Relaxed structures: In2Al3Sb5

One point defect at a time was put into In2Al3Sb5: In-on-Al antisite (site 1 of 3); Al vacancy (site 3 of 3); Sb vacancy (site 5 of 5). The perfect cell has 30 atoms. Its lattice was held, and the atoms relaxed.

In2Al3Sb5 (P1), relaxed in PBE:
30
Lattice="6.7682 -3.9076 -0.0017 0.0012 -7.8131 -0.0009 0.0031 2.6024 -18.4411" pbc="T T T"
Sb 0.004 -5.209 -15.597
Sb 4.516 -5.21 -15.598
Sb 2.259 -1.303 -15.597
Al 2.26 -6.512 -14.761
Al 0.003 -2.605 -14.76
Al 4.515 -2.605 -14.761
Sb 2.259 -6.513 -12.077
Sb 0.003 -2.606 -12.076
Sb 4.514 -2.607 -12.077
In 4.515 -7.816 -11.015
In 2.259 -3.909 -11.014
In 0.002 -0.002 -11.013
Sb 4.514 -7.815 -8.153
Sb 2.258 -3.909 -8.152
Sb 0.001 -0.002 -8.151
Al 0.002 -5.21 -7.311
Al 4.514 -5.211 -7.312
Al 2.257 -1.304 -7.311
Sb 0.002 -5.207 -4.61
Sb 4.514 -5.208 -4.611
Sb 2.257 -1.301 -4.61
Al 2.258 -6.51 -3.763
Al 0.001 -2.603 -3.762
Al 4.513 -2.604 -3.763
Sb 2.257 -6.514 -1.081
Sb 0.001 -2.607 -1.08
Sb 4.512 -2.607 -1.081
In 4.513 -7.816 -0.02
In 2.256 -3.909 -0.019
In 0 -0.002 -0.018

A neutral In-on-Al antisite (site 1 of 3) in In2Al3Sb5 (P1), 30-atom cell, relaxed in PBE:
30
Lattice="6.7682 -3.9076 -0.0017 0.0012 -7.8131 -0.0009 0.0031 2.6024 -18.4411" pbc="T T T"
In 4.544 -5.228 -18.428
In 2.26 -1.279 -18.427
In 6.744 -1.321 -18.428
Sb 6.761 -9.121 -15.574
Sb 4.526 -5.214 -15.574
Sb 2.259 -1.294 -15.573
Al 2.26 -6.506 -14.759
Al 0.008 -2.607 -14.745
Al 4.51 -2.608 -14.746
Sb 2.259 -6.508 -12.087
Sb 0.007 -2.609 -12.069
Sb 4.511 -2.61 -12.069
In 4.509 -7.813 -11.03
In 2.259 -3.916 -11.015
In 0.008 0.001 -11.028
Sb 4.504 -7.809 -8.176
Sb 2.258 -3.92 -8.166
Sb 0.012 0.005 -8.175
Al 6.754 -9.109 -7.347
Al 4.53 -5.202 -7.346
Al 2.257 -1.319 -7.345
Sb 6.672 -9.059 -4.662
Sb 4.611 -5.152 -4.661
Sb 2.257 -1.413 -4.661
In 2.258 -6.51 -3.757
Al 0.002 -2.604 -3.766
Al 4.512 -2.604 -3.767
Sb 0.002 -2.606 -1.082
Sb 4.511 -2.607 -1.083
Sb 2.257 -6.515 -0.935

A neutral Al vacancy (site 3 of 3) in In2Al3Sb5 (P1), 30-atom cell, spin-polarized, relaxed in PBE:
29
Lattice="6.7682 -3.9076 -0.0017 0.0012 -7.8131 -0.0009 0.0031 2.6024 -18.4411" pbc="T T T"
In 0.015 -5.208 -18.291
In 4.515 -5.207 -18.296
In 2.263 -1.297 -18.288
Sb 0.117 -5.263 -15.421
Sb 4.404 -5.268 -15.429
Sb 2.264 -1.181 -15.417
Al 6.767 -6.504 -14.769
Al 4.522 -2.603 -14.769
Sb 2.253 -6.523 -12.783
Sb 6.765 -6.515 -12.057
Sb 4.512 -2.613 -12.056
In 4.342 -7.724 -11.145
In 2.252 -4.107 -11.148
In 0.169 0.094 -11.137
Sb 4.49 -7.808 -8.219
Sb 2.256 -3.937 -8.221
Sb 0.022 0.006 -8.214
Al 6.764 -9.117 -7.353
Al 4.517 -5.211 -7.353
Al 2.256 -1.314 -7.344
Sb 6.762 -9.111 -4.611
Sb 4.522 -5.205 -4.611
Sb 2.258 -1.31 -4.597
Al 2.257 -6.504 -3.737
Al 6.764 -6.514 -3.719
Al 4.519 -2.608 -3.717
Sb 2.261 -6.515 -1.018
Sb 0.012 -2.597 -1.002
Sb 4.511 -2.599 -1.002

A neutral Sb vacancy (site 5 of 5) in In2Al3Sb5 (P1), 30-atom cell, relaxed in PBE:
29
Lattice="6.7682 -3.9076 -0.0017 0.0012 -7.8131 -0.0009 0.0031 2.6024 -18.4411" pbc="T T T"
In 6.318 -8.872 -17.039
Sb 4.536 -5.203 -15.812
Sb 2.262 -1.351 -15.812
Al 0.009 -2.694 -15.093
Al 4.596 -2.586 -15.09
Al 2.778 -6.829 -14.639
Sb 0.056 -2.699 -12.337
Sb 4.643 -2.605 -12.334
Sb 2.311 -6.547 -12.058
In 2.356 -3.85 -11.152
In 4.631 -7.88 -11.065
In 0.006 -0.11 -11.106
Sb 4.534 -7.833 -8.178
Sb 2.284 -3.904 -8.229
Sb 0.009 -0.025 -8.18
Al 0.028 -5.206 -7.311
Al 4.507 -5.221 -7.297
Al 2.275 -1.323 -7.284
Sb 6.763 -9.069 -4.574
Sb 4.45 -5.232 -4.561
Sb 2.266 -1.313 -4.54
Al 4.556 -2.633 -3.692
Al 2.169 -6.531 -3.613
Al 6.735 -6.439 -3.625
Sb 4.646 -2.687 -0.952
Sb 1.791 -6.647 -0.897
Sb 6.647 -6.06 -0.905
In 4.379 -7.723 -0.294
In 2.11 -3.85 -0.296
